Relaxed structures: PdSe2

In PdSe2, every Se atom was replaced by S or Te. Each began in the structure of PdSe2, and the atoms and the lattice relaxed within its symmetry.

PdS2 (Pa-3), unstable to distortion according to a learned potential, relaxed in r2SCAN (our DFT code):
{"group": "Pa-3", "cell": {"a": 5.926}, "sites": [["Pd", "4b", 0, 0, 0.5], ["S", "8c", 0.099, 0.099, 0.099]]}

PdTe2 (Pa-3), relaxed in r2SCAN+rVV10 (VASP):
{"group": "Pa-3", "cell": {"a": 6.639}, "sites": [["Pd", "4b", 0, 0, 0.5], ["Te", "8c", 0.1281, 0.1281, 0.1281]]}

PdS2 (Pa-3), held on the lattice of PdSe2, relaxed in r2SCAN (our DFT code):
{"group": "Pa-3", "cell": {"a": 6.237}, "sites": [["Pd", "4b", 0, 0, 0.5], ["S", "8c", 0.0947, 0.0947, 0.0947]]}

PdS2 (Pa-3), held on the lattice of PdSe2, relaxed in r2SCAN+rVV10 (VASP):
{"group": "Pa-3", "cell": {"a": 6.212}, "sites": [["Pd", "4b", 0, 0, 0.5], ["S", "8c", 0.0949, 0.0949, 0.0949]]}
